Computed properties of CaLaPbSn5 (Pmm2)

This crystal was derived from Ca2PbSn5 (Pmmm; itself made from CaSn3 by substitution) by making a 1 + 1 superlattice of Ca and La (001) planes.

How was it computed?
PBEsol: plane-wave DFT (VASP), gave the structure
PET-OMat-S: machine-learned potential, relaxed for itself

Computing times, on virtual CPUs of a shared server
Method | k-points | One run
PBEsol (VASP) | 8×8×4 | 3 min on 4 CPUs
r2SCAN (VASP) | 8×8×4 | 4.1 min on 6 CPUs
PET-OMat-S | n/a | under 1 s on 1 CPU
One run is the wall time to compute the 8-atom cell from scratch, at fixed geometry with those k-points, plus any analysis of its bands, orbitals and charges, which differs between methods.

The density of states is a broadened average over interpolated bands, and can be 20% or more from the value at the Fermi level itself.

Where are the atoms?
data_CaLaPbSn5
_symmetry_space_group_name_H-M 'Pmm2'
_symmetry_Int_Tables_number 25
_cell_length_a 4.72
_cell_length_b 4.73
_cell_length_c 9.525
_cell_angle_alpha 90
_cell_angle_beta 90
_cell_angle_gamma 90
loop_
_atom_site_label
_atom_site_fract_x
_atom_site_fract_y
_atom_site_fract_z
La1 0 0 0.2551
Ca1 0 0 0.7464
Sn1 0.5 0.5 0.2521
Sn2 0 0.5 0.9967
Sn3 0.5 0 0.5048
Sn4 0.5 0.5 0.745
Sn5 0 0.5 0.5052
Pb1 0.5 0 0.9948

What does the calculation predict?
Formation energy (eV/atom): PBEsol gives −0.533, PET-OMat-S gives −0.462
Volume per atom (Å³): PBEsol gives 26.59, PET-OMat-S gives 28.10
Bulk modulus (GPa): PET-OMat-S gives 47
Density of states within 0.4 eV of E_F (states/eV per atom): PBEsol gives 0.47

It has no band gap in PBEsol.

What is known of its stability?
At 0 K, PET-OMat-S finds no imaginary vibration in a supercell of 32 atoms.